Relaxed structures: Kr

In pure Kr, every Kr atom was replaced by He or Ne. Each began in the structure of Kr, and the atoms and the lattice relaxed within its symmetry.

Kr (P63/mmc), relaxed in r2SCAN+D3(BJ) (VASP):
{"group": "P6_3/mmc", "cell": {"a": 4.026, "c": 6.576}, "sites": [["Kr", "2c", "1/3", "2/3", 0.25]]}

Kr (P63/mmc), relaxed in rev-vdW-DF2 (VASP):
{"group": "P6_3/mmc", "cell": {"a": 4.032, "c": 6.584}, "sites": [["Kr", "2c", "1/3", "2/3", 0.25]]}

Kr (P63/mmc), relaxed in HSE06+D3 (VASP):
{"group": "P6_3/mmc", "cell": {"a": 4.335, "c": 7.076}, "sites": [["Kr", "2c", "1/3", "2/3", 0.25]]}

He (P63/mmc), relaxed in r2SCAN+D3(BJ) (VASP) (doubtful):
{"group": "P6_3/mmc", "cell": {"a": 2.754, "c": 4.505}, "sites": [["He", "2c", "1/3", "2/3", 0.25]]}

Ne (P63/mmc), relaxed in r2SCAN+D3(BJ) (VASP) (doubtful):
{"group": "P6_3/mmc", "cell": {"a": 2.821, "c": 4.618}, "sites": [["Ne", "2c", "1/3", "2/3", 0.25]]}
